Relaxed structures: Fe3PtPd2

Films of Fe3PtPd2 with (110) faces were cut to different thicknesses. Each has the bulk's composition, and bare surfaces. Indices refer to the conventional cell of the ordered crystal (Pmmm). On the tetragonal axes of the simpler crystal in which Pd and Pt aren't told apart, (110) is of the type {101}. The in-plane lattice was held at the bulk's, and all atoms relaxed.

The (110) surface of Fe3PtPd2 (Pmmm), 4.3 Å film, spin-polarized, relaxed in PBEsol:
12
Lattice="8.0283 0 0 0 4.5738 0 0 0 15.1699" pbc="T T F"
Pd 1.337 0.76 6.445
Pd 6.691 0.76 6.445
Pt 4.014 0.778 6.466
Fe 2.696 3.02 6.645
Fe 5.332 3.02 6.645
Fe 0 3.026 6.676
Fe 0 1.431 8.494
Fe 2.696 1.437 8.525
Fe 5.332 1.437 8.525
Pd 1.337 3.697 8.725
Pt 4.014 3.679 8.704
Pd 6.691 3.697 8.725

The (110) surface of Fe3PtPd2 (Pmmm), 6.5 Å film, spin-polarized, relaxed in PBEsol:
18
Lattice="8.0283 0 0 0 4.5738 0 0 0 17.3397" pbc="T T F"
Pd 1.337 0.783 6.508
Pt 4.014 0.785 6.523
Pd 6.691 0.783 6.508
Fe 0 3.013 6.594
Fe 2.727 3.012 6.554
Fe 5.301 3.012 6.554
Fe 0 1.447 8.67
Fe 2.682 1.447 8.67
Fe 5.347 1.447 8.67
Pd 1.331 3.734 8.67
Pt 4.014 3.734 8.67
Pd 6.697 3.734 8.67
Fe 0 4.454 10.746
Pd 1.337 2.111 10.832
Pt 4.014 2.109 10.816
Pd 6.691 2.111 10.832
Fe 2.727 4.456 10.786
Fe 5.301 4.456 10.786

The (110) surface of Fe3PtPd2 (Pmmm), 8.7 Å film, spin-polarized, relaxed in PBEsol:
24
Lattice="8.0283 0 0 0 4.5738 0 0 0 19.5096" pbc="T T F"
Pd 1.339 0.793 6.509
Pt 4.014 0.793 6.53
Pd 6.69 0.793 6.509
Fe 2.735 3.031 6.542
Fe 5.293 3.031 6.542
Fe 0 3.031 6.575
Fe 0 1.407 8.667
Fe 2.681 1.409 8.676
Fe 5.347 1.409 8.676
Pd 1.328 3.704 8.657
Pt 4.014 3.711 8.673
Pd 6.7 3.704 8.657
Pt 4.014 2.193 10.836
Fe 0 4.497 10.843
Fe 2.681 4.496 10.834
Fe 5.347 4.496 10.834
Pd 1.328 2.2 10.853
Pd 6.7 2.2 10.853
Fe 0 2.874 12.935
Pd 1.339 0.538 13.001
Pt 4.014 0.537 12.98
Pd 6.69 0.538 13.001
Fe 2.735 2.873 12.968
Fe 5.293 2.873 12.968
